Relaxed structures: RhZn2In

In RhZn2In, every Zn atom was replaced by Al, Cu or Ga. Each began in the structure of RhZn2In, and the atoms and the lattice relaxed within its symmetry.

RhZn2In (I-4m2), relaxed in PBEsol (our DFT code):
{"group": "I-4m2", "cell": {"a": 3.84, "c": 8.182}, "sites": [["In", "2c", 0, 0.5, 0.25], ["Rh", "2a", 0, 0, 0], ["Zn", "2b", 0, 0, 0.5], ["Zn", "2d", 0, 0.5, 0.75]]}

RhZn2In (I-4m2), relaxed in LDA (VASP):
{"group": "I-4m2", "cell": {"a": 3.804, "c": 8.114}, "sites": [["In", "2c", 0, 0.5, 0.25], ["Rh", "2a", 0, 0, 0], ["Zn", "2b", 0, 0, 0.5], ["Zn", "2d", 0, 0.5, 0.75]]}

RhZn2In (I-4m2), relaxed in vdW-DF2 (VASP):
{"group": "I-4m2", "cell": {"a": 4.029, "c": 8.719}, "sites": [["In", "2c", 0, 0.5, 0.25], ["Rh", "2a", 0, 0, 0], ["Zn", "2b", 0, 0, 0.5], ["Zn", "2d", 0, 0.5, 0.75]]}

RhZn2In (I-4m2), relaxed in SCAN (VASP):
{"group": "I-4m2", "cell": {"a": 3.847, "c": 8.167}, "sites": [["In", "2c", 0, 0.5, 0.25], ["Rh", "2a", 0, 0, 0], ["Zn", "2b", 0, 0, 0.5], ["Zn", "2d", 0, 0.5, 0.75]]}

RhZn2In (I-4m2), relaxed in HISS (our DFT code):
{"group": "I-4m2", "cell": {"a": 3.853, "c": 8.237}, "sites": [["In", "2c", 0, 0.5, 0.25], ["Rh", "2a", 0, 0, 0], ["Zn", "2b", 0, 0, 0.5], ["Zn", "2d", 0, 0.5, 0.75]]}

RhZn2In (I-4m2), relaxed in HSE06 (our DFT code):
{"group": "I-4m2", "cell": {"a": 3.873, "c": 8.27}, "sites": [["In", "2c", 0, 0.5, 0.25], ["Rh", "2a", 0, 0, 0], ["Zn", "2b", 0, 0, 0.5], ["Zn", "2d", 0, 0.5, 0.75]]}

RhAl2In (I-4m2), unstable to distortion according to a learned potential, relaxed in PBEsol (our DFT code):
{"group": "I-4m2", "cell": {"a": 3.982, "c": 8.037}, "sites": [["Al", "2b", 0, 0, 0.5], ["Al", "2d", 0, 0.5, 0.75], ["In", "2c", 0, 0.5, 0.25], ["Rh", "2a", 0, 0, 0]]}

RhAl2In (I-4m2), unstable to distortion according to a learned potential, relaxed in LDA (VASP):
{"group": "I-4m2", "cell": {"a": 3.952, "c": 7.981}, "sites": [["Al", "2b", 0, 0, 0.5], ["Al", "2d", 0, 0.5, 0.75], ["In", "2c", 0, 0.5, 0.25], ["Rh", "2a", 0, 0, 0]]}

RhAl2In (I-4m2), unstable to distortion according to a learned potential, relaxed in vdW-DF2 (VASP):
{"group": "I-4m2", "cell": {"a": 4.123, "c": 8.368}, "sites": [["Al", "2b", 0, 0, 0.5], ["Al", "2d", 0, 0.5, 0.75], ["In", "2c", 0, 0.5, 0.25], ["Rh", "2a", 0, 0, 0]]}

RhAl2In (I-4m2), unstable to distortion according to a learned potential, relaxed in SCAN (VASP):
{"group": "I-4m2", "cell": {"a": 3.965, "c": 8.039}, "sites": [["Al", "2b", 0, 0, 0.5], ["Al", "2d", 0, 0.5, 0.75], ["In", "2c", 0, 0.5, 0.25], ["Rh", "2a", 0, 0, 0]]}

RhAl2In (I-4m2), unstable to distortion according to a learned potential, relaxed in HISS (our DFT code):
{"group": "I-4m2", "cell": {"a": 3.971, "c": 8.019}, "sites": [["Al", "2b", 0, 0, 0.5], ["Al", "2d", 0, 0.5, 0.75], ["In", "2c", 0, 0.5, 0.25], ["Rh", "2a", 0, 0, 0]]}

RhAl2In (I-4m2), unstable to distortion according to a learned potential, relaxed in HSE06 (our DFT code):
{"group": "I-4m2", "cell": {"a": 3.988, "c": 8.046}, "sites": [["Al", "2b", 0, 0, 0.5], ["Al", "2d", 0, 0.5, 0.75], ["In", "2c", 0, 0.5, 0.25], ["Rh", "2a", 0, 0, 0]]}

RhCu2In (I-4m2), relaxed in LDA (VASP):
{"group": "I-4m2", "cell": {"a": 3.858, "c": 7.329}, "sites": [["Cu", "2b", 0, 0, 0.5], ["Cu", "2d", 0, 0.5, 0.75], ["In", "2c", 0, 0.5, 0.25], ["Rh", "2a", 0, 0, 0]]}

RhCu2In (I-4m2), relaxed in vdW-DF2 (VASP):
{"group": "I-4m2", "cell": {"a": 4.091, "c": 7.743}, "sites": [["Cu", "2b", 0, 0, 0.5], ["Cu", "2d", 0, 0.5, 0.75], ["In", "2c", 0, 0.5, 0.25], ["Rh", "2a", 0, 0, 0]]}

RhCu2In (I-4m2), relaxed in SCAN (VASP):
{"group": "I-4m2", "cell": {"a": 3.912, "c": 7.329}, "sites": [["Cu", "2b", 0, 0, 0.5], ["Cu", "2d", 0, 0.5, 0.75], ["In", "2c", 0, 0.5, 0.25], ["Rh", "2a", 0, 0, 0]]}

RhCu2In (I-4m2), relaxed in HISS (our DFT code):
{"group": "I-4m2", "cell": {"a": 3.985, "c": 7.206}, "sites": [["Cu", "2b", 0, 0, 0.5], ["Cu", "2d", 0, 0.5, 0.75], ["In", "2c", 0, 0.5, 0.25], ["Rh", "2a", 0, 0, 0]]}

RhCu2In (I-4m2), relaxed in HSE06 (our DFT code):
{"group": "I-4m2", "cell": {"a": 3.98, "c": 7.289}, "sites": [["Cu", "2b", 0, 0, 0.5], ["Cu", "2d", 0, 0.5, 0.75], ["In", "2c", 0, 0.5, 0.25], ["Rh", "2a", 0, 0, 0]]}

RhGa2In (I-4m2), unstable to distortion according to a learned potential, relaxed in PBEsol (our DFT code):
{"group": "I-4m2", "cell": {"a": 4.037, "c": 8.001}, "sites": [["Ga", "2b", 0, 0, 0.5], ["Ga", "2d", 0, 0.5, 0.75], ["In", "2c", 0, 0.5, 0.25], ["Rh", "2a", 0, 0, 0]]}

RhGa2In (I-4m2), unstable to distortion according to a learned potential, relaxed in LDA (VASP):
{"group": "I-4m2", "cell": {"a": 3.998, "c": 7.932}, "sites": [["Ga", "2b", 0, 0, 0.5], ["Ga", "2d", 0, 0.5, 0.75], ["In", "2c", 0, 0.5, 0.25], ["Rh", "2a", 0, 0, 0]]}

RhGa2In (I-4m2), unstable to distortion according to a learned potential, relaxed in vdW-DF2 (VASP):
{"group": "I-4m2", "cell": {"a": 4.399, "c": 8.276}, "sites": [["Ga", "2b", 0, 0, 0.5], ["Ga", "2d", 0, 0.5, 0.75], ["In", "2c", 0, 0.5, 0.25], ["Rh", "2a", 0, 0, 0]]}

RhGa2In (I-4m2), unstable to distortion according to a learned potential, relaxed in SCAN (VASP):
{"group": "I-4m2", "cell": {"a": 4.011, "c": 8.06}, "sites": [["Ga", "2b", 0, 0, 0.5], ["Ga", "2d", 0, 0.5, 0.75], ["In", "2c", 0, 0.5, 0.25], ["Rh", "2a", 0, 0, 0]]}

RhGa2In (I-4m2), unstable to distortion according to a learned potential, relaxed in HISS (our DFT code):
{"group": "I-4m2", "cell": {"a": 4.003, "c": 8.082}, "sites": [["Ga", "2b", 0, 0, 0.5], ["Ga", "2d", 0, 0.5, 0.75], ["In", "2c", 0, 0.5, 0.25], ["Rh", "2a", 0, 0, 0]]}

RhGa2In (I-4m2), unstable to distortion according to a learned potential, relaxed in HSE06 (our DFT code):
{"group": "I-4m2", "cell": {"a": 4.045, "c": 8.08}, "sites": [["Ga", "2b", 0, 0, 0.5], ["Ga", "2d", 0, 0.5, 0.75], ["In", "2c", 0, 0.5, 0.25], ["Rh", "2a", 0, 0, 0]]}

RhCu2In (I-4m2), held on the lattice of RhZn2In, relaxed in r2SCAN (our DFT code):
{"group": "I-4m2", "cell": {"a": 3.859, "c": 8.228}, "sites": [["Cu", "2b", 0, 0, 0.5], ["Cu", "2d", 0, 0.5, 0.75], ["In", "2c", 0, 0.5, 0.25], ["Rh", "2a", 0, 0, 0]]}

RhCu2In (I-4m2), held on the lattice of RhZn2In, relaxed in PBEsol (our DFT code):
{"group": "I-4m2", "cell": {"a": 3.84, "c": 8.182}, "sites": [["Cu", "2b", 0, 0, 0.5], ["Cu", "2d", 0, 0.5, 0.75], ["In", "2c", 0, 0.5, 0.25], ["Rh", "2a", 0, 0, 0]]}

RhCu2In (I-4m2), held on the lattice of RhZn2In, relaxed in LDA (VASP):
{"group": "I-4m2", "cell": {"a": 3.804, "c": 8.114}, "sites": [["Cu", "2b", 0, 0, 0.5], ["Cu", "2d", 0, 0.5, 0.75], ["In", "2c", 0, 0.5, 0.25], ["Rh", "2a", 0, 0, 0]]}

RhCu2In (I-4m2), held on the lattice of RhZn2In, relaxed in vdW-DF2 (VASP):
{"group": "I-4m2", "cell": {"a": 4.03, "c": 8.719}, "sites": [["Cu", "2b", 0, 0, 0.5], ["Cu", "2d", 0, 0.5, 0.75], ["In", "2c", 0, 0.5, 0.25], ["Rh", "2a", 0, 0, 0]]}

RhCu2In (I-4m2), held on the lattice of RhZn2In, relaxed in SCAN (VASP):
{"group": "I-4m2", "cell": {"a": 3.847, "c": 8.167}, "sites": [["Cu", "2b", 0, 0, 0.5], ["Cu", "2d", 0, 0.5, 0.75], ["In", "2c", 0, 0.5, 0.25], ["Rh", "2a", 0, 0, 0]]}

RhCu2In (I-4m2), held on the lattice of RhZn2In, relaxed in HISS (our DFT code):
{"group": "I-4m2", "cell": {"a": 3.853, "c": 8.237}, "sites": [["Cu", "2b", 0, 0, 0.5], ["Cu", "2d", 0, 0.5, 0.75], ["In", "2c", 0, 0.5, 0.25], ["Rh", "2a", 0, 0, 0]]}

RhCu2In (I-4m2), held on the lattice of RhZn2In, relaxed in HSE06 (our DFT code):
{"group": "I-4m2", "cell": {"a": 3.873, "c": 8.27}, "sites": [["Cu", "2b", 0, 0, 0.5], ["Cu", "2d", 0, 0.5, 0.75], ["In", "2c", 0, 0.5, 0.25], ["Rh", "2a", 0, 0, 0]]}
